Relaxed structures: Mg4Pt2GaSi

One point defect at a time was put into Mg4Pt2GaSi: Ga-on-Mg antisite (next to 3 Ga, 4 Mg and 4 Pt); Pt-on-Ga antisite; Pt vacancy (next to 3 Ga). The perfect cell has 32 atoms. Its lattice was held, and the atoms relaxed.

Mg4Pt2GaSi (P-6m2), relaxed in PBEsol:
{"group": "P-6m2", "cell": {"a": 4.307, "c": 8.54}, "sites": [["Ga", "1c", "1/3", "2/3", 0], ["Mg", "2g", 0, 0, 0.3317], ["Mg", "2i", "2/3", "1/3", 0.1651], ["Pt", "1a", 0, 0, 0], ["Pt", "1f", "2/3", "1/3", 0.5], ["Si", "1d", "1/3", "2/3", 0.5]]}

A neutral Ga-on-Mg antisite (next to 3 Ga, 4 Mg and 4 Pt) in Mg4Pt2GaSi (P-6m2), 32-atom cell, relaxed in r2SCAN:
{"group": "P3m1", "cell": {"a": 8.626, "c": 8.575}, "sites": [["Ga", "1a", 0, 0, 0.0088], ["Ga", "1b", "1/3", "2/3", 0.1491], ["Ga", "3d", 0.5012, 0.0025, 0.9968], ["Mg", "1b", "1/3", "2/3", 0.8323], ["Mg", "1c", "2/3", "1/3", 0.3342], ["Mg", "1c", "2/3", "1/3", 0.6713], ["Mg", "3d", 0.1662, 0.3325, 0.6651], ["Mg", "3d", 0.1739, 0.3478, 0.3289], ["Mg", "3d", 0.3297, 0.1648, 0.8391], ["Mg", "3d", 0.3326, 0.1663, 0.1666], ["Pt", "1b", "1/3", "2/3", 0.5002], ["Pt", "1c", "2/3", "1/3", 0.0028], ["Pt", "3d", 0.1681, 0.3362, 0.0018], ["Pt", "3d", 0.3325, 0.1662, 0.5001], ["Si", "1a", 0, 0, 0.496], ["Si", "3d", 0.5016, 0.0032, 0.5034]]}

A neutral Ga-on-Mg antisite (next to 3 Ga, 4 Mg and 4 Pt) in Mg4Pt2GaSi (P-6m2), 32-atom cell, relaxed in PBEsol:
{"group": "P3m1", "cell": {"a": 8.615, "c": 8.54}, "sites": [["Ga", "1a", 0, 0, 0.8478], ["Ga", "1b", "1/3", "2/3", 0.9919], ["Ga", "3d", 0.3356, 0.1678, 0.0036], ["Mg", "1a", 0, 0, 0.1685], ["Mg", "1c", "2/3", "1/3", 0.328], ["Mg", "1c", "2/3", "1/3", 0.6664], ["Mg", "3d", 0.0004, 0.5002, 0.8326], ["Mg", "3d", 0.0036, 0.5018, 0.1626], ["Mg", "3d", 0.1602, 0.3205, 0.6714], ["Mg", "3d", 0.1671, 0.3342, 0.3338], ["Pt", "1a", 0, 0, 0.5013], ["Pt", "1c", "2/3", "1/3", 0.9976], ["Pt", "3d", 0.0007, 0.5003, 0.4997], ["Pt", "3d", 0.1652, 0.3304, 0.9981], ["Si", "1b", "1/3", "2/3", 0.5037], ["Si", "3d", 0.3362, 0.1681, 0.4964]]}

A neutral Pt-on-Ga antisite in Mg4Pt2GaSi (P-6m2), 32-atom cell, relaxed in r2SCAN:
{"group": "P-6m2", "cell": {"a": 8.626, "c": 8.575}, "sites": [["Ga", "3j", 0.1696, 0.3392, 0], ["Mg", "2g", 0, 0, 0.1648], ["Mg", "2h", "1/3", "2/3", 0.3258], ["Mg", "6n", 0.3295, 0.1648, 0.3329], ["Mg", "6n", 0.5082, 0.0164, 0.1628], ["Pt", "1b", 0, 0, 0.5], ["Pt", "1c", "1/3", "2/3", 0], ["Pt", "1e", "2/3", "1/3", 0], ["Pt", "3j", 0.3138, 0.1569, 0], ["Pt", "3k", 0.5002, 0.0004, 0.5], ["Si", "1f", "2/3", "1/3", 0.5], ["Si", "3k", 0.1674, 0.3349, 0.5]]}

A neutral Pt-on-Ga antisite in Mg4Pt2GaSi (P-6m2), 32-atom cell, relaxed in PBEsol:
{"group": "P-6m2", "cell": {"a": 8.615, "c": 8.54}, "sites": [["Ga", "3j", 0.3386, 0.1693, 0], ["Mg", "2g", 0, 0, 0.1656], ["Mg", "2i", "2/3", "1/3", 0.3251], ["Mg", "6n", 0.0156, 0.5078, 0.1638], ["Mg", "6n", 0.1649, 0.3299, 0.3317], ["Pt", "1b", 0, 0, 0.5], ["Pt", "1c", "1/3", "2/3", 0], ["Pt", "1e", "2/3", "1/3", 0], ["Pt", "3j", 0.1576, 0.3152, 0], ["Pt", "3k", 0.0003, 0.5002, 0.5], ["Si", "1d", "1/3", "2/3", 0.5], ["Si", "3k", 0.3347, 0.1674, 0.5]]}

A neutral Pt vacancy (next to 3 Ga) in Mg4Pt2GaSi (P-6m2), 32-atom cell, relaxed in r2SCAN:
{"group": "P-6m2", "cell": {"a": 8.626, "c": 8.575}, "sites": [["Ga", "1c", "1/3", "2/3", 0], ["Ga", "3j", 0.3223, 0.1612, 0], ["Mg", "2g", 0, 0, 0.3331], ["Mg", "2i", "2/3", "1/3", 0.1604], ["Mg", "6n", 0.1697, 0.3393, 0.1659], ["Mg", "6n", 0.5013, 0.0025, 0.3336], ["Pt", "1f", "2/3", "1/3", 0.5], ["Pt", "3j", 0.5004, 0.0008, 0], ["Pt", "3k", 0.1662, 0.3325, 0.5], ["Si", "1d", "1/3", "2/3", 0.5], ["Si", "3k", 0.3329, 0.1664, 0.5]]}

A neutral Pt vacancy (next to 3 Ga) in Mg4Pt2GaSi (P-6m2), 32-atom cell, relaxed in PBEsol:
{"group": "P-6m2", "cell": {"a": 8.615, "c": 8.54}, "sites": [["Ga", "1e", "2/3", "1/3", 0], ["Ga", "3j", 0.1605, 0.321, 0], ["Mg", "2g", 0, 0, 0.3315], ["Mg", "2h", "1/3", "2/3", 0.1614], ["Mg", "6n", 0.0028, 0.5014, 0.3328], ["Mg", "6n", 0.3403, 0.1701, 0.167], ["Pt", "1d", "1/3", "2/3", 0.5], ["Pt", "3j", 0.001, 0.5005, 0], ["Pt", "3k", 0.3323, 0.1662, 0.5], ["Si", "1f", "2/3", "1/3", 0.5], ["Si", "3k", 0.1664, 0.3328, 0.5]]}
